Relaxed structures: YCuO2

In YCuO2, every Y atom was replaced by Au or Bi. Each began in the structure of YCuO2, and the atoms and the lattice relaxed within its symmetry.

YCuO2 (R-3m), relaxed in PBEsol (our DFT code):
{"group": "R-3m", "cell": {"a": 3.514, "c": 16.886}, "sites": [["Cu", "3b", 0, 0, 0.5], ["O", "6c", 0, 0, 0.3934], ["Y", "3a", 0, 0, 0]]}

YCuO2 (R-3m), relaxed in GAM (VASP):
{"group": "R-3m", "cell": {"a": 3.563, "c": 17.463}, "sites": [["Cu", "3b", 0, 0, 0.5], ["O", "6c", 0, 0, 0.3929], ["Y", "3a", 0, 0, 0]]}

AuCuO2 (R-3m), unstable to distortion according to a learned potential, relaxed in PBEsol (our DFT code):
{"group": "R-3m", "cell": {"a": 3.479, "c": 16.039}, "sites": [["Au", "3a", 0, 0, 0], ["Cu", "3b", 0, 0, 0.5], ["O", "6c", 0, 0, 0.3889]]}

AuCuO2 (R-3m), unstable to distortion according to a learned potential, relaxed in HSE06 (our DFT code):
{"group": "R-3m", "cell": {"a": 3.476, "c": 16.163}, "sites": [["Au", "3a", 0, 0, 0], ["Cu", "3b", 0, 0, 0.5], ["O", "6c", 0, 0, 0.3878]]}

BiCuO2 (R-3m), unstable to distortion according to a learned potential, relaxed in PBEsol (our DFT code):
{"group": "R-3m", "cell": {"a": 3.709, "c": 17.175}, "sites": [["Bi", "3a", 0, 0, 0], ["Cu", "3b", 0, 0, 0.5], ["O", "6c", 0, 0, 0.3956]]}

BiCuO2 (R-3m), unstable to distortion according to a learned potential, relaxed in GAM (VASP):
{"group": "R-3m", "cell": {"a": 3.776, "c": 17.782}, "sites": [["Bi", "3a", 0, 0, 0], ["Cu", "3b", 0, 0, 0.5], ["O", "6c", 0, 0, 0.3951]]}

BiCuO2 (R-3m), unstable to distortion according to a learned potential, relaxed in r2SCAN (our DFT code):
{"group": "R-3m", "cell": {"a": 3.719, "c": 17.231}, "sites": [["Bi", "3a", 0, 0, 0], ["Cu", "3b", 0, 0, 0.5], ["O", "6c", 0, 0, 0.3955]]}

BiCuO2 (R-3m), unstable to distortion according to a learned potential, relaxed in HSE06 (our DFT code):
{"group": "R-3m", "cell": {"a": 3.704, "c": 17.356}, "sites": [["Bi", "3a", 0, 0, 0], ["Cu", "3b", 0, 0, 0.5], ["O", "6c", 0, 0, 0.3954]]}

AuCuO2 (R-3m), held on the lattice of YCuO2, relaxed in PBEsol (our DFT code):
{"group": "R-3m", "cell": {"a": 3.514, "c": 16.886}, "sites": [["Au", "3a", 0, 0, 0], ["Cu", "3b", 0, 0, 0.5], ["O", "6c", 0, 0, 0.3919]]}

AuCuO2 (R-3m), held on the lattice of YCuO2, relaxed in r2SCAN (our DFT code):
{"group": "R-3m", "cell": {"a": 3.533, "c": 17.0}, "sites": [["Au", "3a", 0, 0, 0], ["Cu", "3b", 0, 0, 0.5], ["O", "6c", 0, 0, 0.3925]]}

AuCuO2 (R-3m), held on the lattice of YCuO2, relaxed in HSE06 (our DFT code):
{"group": "R-3m", "cell": {"a": 3.527, "c": 17.079}, "sites": [["Au", "3a", 0, 0, 0], ["Cu", "3b", 0, 0, 0.5], ["O", "6c", 0, 0, 0.3902]]}
